Gd3NCl6 (P-1)

The starting structure is Materials Project mp-651160.

Method
VASP relaxed the atoms and the lattice in PBE+U, with PBE PAW potentials (N, Cl, Gd), a 520 eV cutoff, Gaussian smearing of 0.05 eV, U = 6 eV on Gd f and 4×3×3 k-points along the computed cell's own vectors. The spins are collinear and spin–orbit coupling is left out, so no moment has an orbital part. An atom's moment is the part within a sphere round it, so the atoms' moments needn't add up to the cell's. In a test, a search of spin orders like the one below ended with antiparallel spins for three in four known antiferromagnets, and with parallel ones for seven in eight ferromagnets.

Computing times, on virtual CPUs of a shared Intel Xeon server
Method | k-points | Work | Runs | Total CPU time
PBE+U (VASP) | 4×3×3 | 1 cell of 20 atoms, relaxed | 7 | 24 h
A total includes any relaxation, mostly from another method's geometry, and further runs for band edges, spin states, other properties or references, whose cells and meshes can differ.

The PBE+U formation energy is against the pure elements, each relaxed by the same method. It includes the fitted corrections of Wang et al. (2021) that the Materials Project uses: −0.361 eV for each N and −0.614 eV for each Cl. In a test on known compounds, such values lay typically 0.05 eV per atom from measured enthalpies, and over 0.18 in one case of ten. It doesn't show whether the crystal is stable against other compounds.

Results
Net spin moment of the 20-atom cell: PBE+U gives 0.00 μB
Formation energy: PBE+U gives −2.584 eV/atom
Volume: PBE+U gives 25.22 Å³ per atom

In PBE+U the state given has antiparallel spins that cancel, and a gap at the computed k-points. Its spins started with sizes of 7 μB on Gd. The crystal was first relaxed from a start with parallel spins, and two other patterns of signs were then tried at that geometry. The lower lay 1 meV per atom of Gd below the first state, so it was relaxed in its turn and is the one given. The first had parallel spins, with a net moment of 42.00 μB for this cell. So small a difference leaves the true order open. The relaxation kept the symmetry of the atoms and their starting spins. Any distortions of under 0.02 Å were then averaged out.

Structure
The crystal is triclinic (P-1). Its 20-atom cell in extended XYZ format, in Å:
20
Lattice="7.1837 -0.0061 0.0058 3.432 7.5197 -0.0321 3.2172 1.2057 9.3299" pbc="T T T"
N 6.306 5.188 3.537
N 7.526 3.531 5.766
Cl 7.118 5.465 8.446
Cl 5.383 6.839 0.913
Cl 1.609 0.603 4.665
Cl 10.93 6.367 7.366
Cl 4.641 2.926 7.313
Cl 8.45 1.88 8.39
Cl 5.745 1.779 3.685
Cl 2.903 2.352 1.938
Cl 8.088 6.94 5.618
Cl 6.715 3.255 0.858
Cl 9.192 5.794 1.99
Cl 3.325 4.363 4.649
Gd 6.751 1.504 6.345
Gd 9.137 4.176 7.216
Gd 5.885 5.127 5.817
Gd 4.696 4.543 2.088
Gd 7.082 7.216 2.959
Gd 7.948 3.592 3.487

Spin moments in μB, in the same order of atoms:
PBE+U: 0.00 0.00 0.00 0.00 0.00 0.00 −0.01 0.00 0.00 0.00 0.00 0.00 0.01 0.00 6.85 −6.86 6.85 6.86 −6.85 −6.85